Relaxed structures: Fe2Pd2Ni3

Biaxial strain was applied to Fe2Pd2Ni3 in the (001) plane. Positive strain is tensile. Indices refer to the conventional cell of the ordered crystal (C2/m). The atoms and the rest of the lattice relaxed, so that the only stress is the imposed one.

Fe2Pd2Ni3 (C2/m), -0.8% biaxial strain in the (001) plane, spin-polarized, relaxed in PBEsol (VASP):
{"group": "C2/m", "cell": {"a": 8.127, "b": 3.568, "c": 5.805, "beta": 98.28}, "sites": [["Fe", "4i", 0.1456, 0, 0.4185], ["Ni", "2a", 0, 0, 0], ["Ni", "4i", 0.2118, 0.5, 0.1446], ["Pd", "4i", 0.0735, 0.5, 0.7209]]}

Fe2Pd2Ni3 (C2/m), +0.8% biaxial strain in the (001) plane, spin-polarized, relaxed in PBEsol (VASP):
{"group": "C2/m", "cell": {"a": 8.259, "b": 3.625, "c": 5.701, "beta": 97.87}, "sites": [["Fe", "4i", 0.1447, 0, 0.4178], ["Ni", "2a", 0, 0, 0], ["Ni", "4i", 0.2125, 0.5, 0.1481], ["Pd", "4i", 0.074, 0.5, 0.7214]]}

Fe2Pd2Ni3 (C2/m), +1.6% biaxial strain in the (001) plane, spin-polarized, relaxed in PBEsol (VASP):
{"group": "C2/m", "cell": {"a": 8.325, "b": 3.654, "c": 5.65, "beta": 97.59}, "sites": [["Fe", "4i", 0.1441, 0, 0.4173], ["Ni", "2a", 0, 0, 0], ["Ni", "4i", 0.2129, 0.5, 0.1499], ["Pd", "4i", 0.0743, 0.5, 0.7217]]}

Fe2Pd2Ni3 (C2/m), +1.6% biaxial strain in the (001) plane, other dimensions held, spin-polarized, relaxed in PBEsol (VASP):
{"group": "C2/m", "cell": {"a": 8.324, "b": 3.654, "c": 5.754, "beta": 98.22}, "sites": [["Fe", "4i", 0.1446, 0, 0.4174], ["Ni", "2a", 0, 0, 0], ["Ni", "4i", 0.2119, 0.5, 0.149], ["Pd", "4i", 0.0743, 0.5, 0.7216]]}
